Re4SSeTe6 (P3m1)

Re4SSeTe6 was built from Mo4SSeTe6 (P3m1; itself made from MoTe2 by substitution) by replacing Mo by Re.

rev-vdW-DF2: plane-wave DFT (VASP), gave the structure
HSE06: hybrid DFT (VASP), at the rev-vdW-DF2 geometry
rSCAN: meta-GGA DFT (GPAW), at the rev-vdW-DF2 geometry

Computing times, on virtual CPUs of a shared server
Method | k-points | One run
rev-vdW-DF2 (VASP) | 11×11×1 | not given
rSCAN (GPAW) | 11×11×1 | 8.4 min on 8 CPUs
HSE06 (VASP) | 6×6×1 | not given
One run is the wall time to compute the 12-atom cell from scratch, at fixed geometry with those k-points, plus any analysis of its bands, orbitals and charges, which differs between methods.

A machine-learned potential finds that this structure, once disturbed, distorts and gains at least 97 meV per atom. The density of states is a broadened average over interpolated bands, and can be 20% or more from the value at the Fermi level itself. The formation energy's elemental references include the S8 molecule. The spins were started parallel, and another order may lie lower.

Formation energy (eV/atom): rev-vdW-DF2 gives 0.133
Spin moment per atom (μB): rev-vdW-DF2 gives 0.08, HSE06 gives 0.25, rSCAN gives 0.29
Volume per atom (Å³): rev-vdW-DF2 gives 23.86
Density of states within 0.4 eV of E_F (states/eV per atom): rev-vdW-DF2 gives 0.85, rSCAN gives 0.52

It has no band gap in rev-vdW-DF2, and the states at the Fermi level are mainly Re d. With 15×15×2 k-points in place of 11×11×1, rev-vdW-DF2 gives a spin moment per atom of 0.11 μB.

In rev-vdW-DF2 it is unstable against its elements.

The crystal is trigonal (P3m1). Its primitive cell in fractional coordinates:
a, b, c = 3.549, 3.549, 26.249 Å; α, β, γ = 90°, 90°, 120°
S 0.6667 0.3333 0.5622
Se 0.6667 0.3333 0.1908
Re 0.6667 0.3333 0.8734
Re 0.3333 0.6667 0.6118
Re 0.6667 0.3333 0.3782
Re 0.3333 0.6667 0.1338
Te 0.6667 0.3333 0.6799
Te 0.3333 0.6667 0.9402
Te 0.3333 0.6667 0.8067
Te 0.3333 0.6667 0.445
Te 0.3333 0.6667 0.3115
Te 0.6667 0.3333 0.0665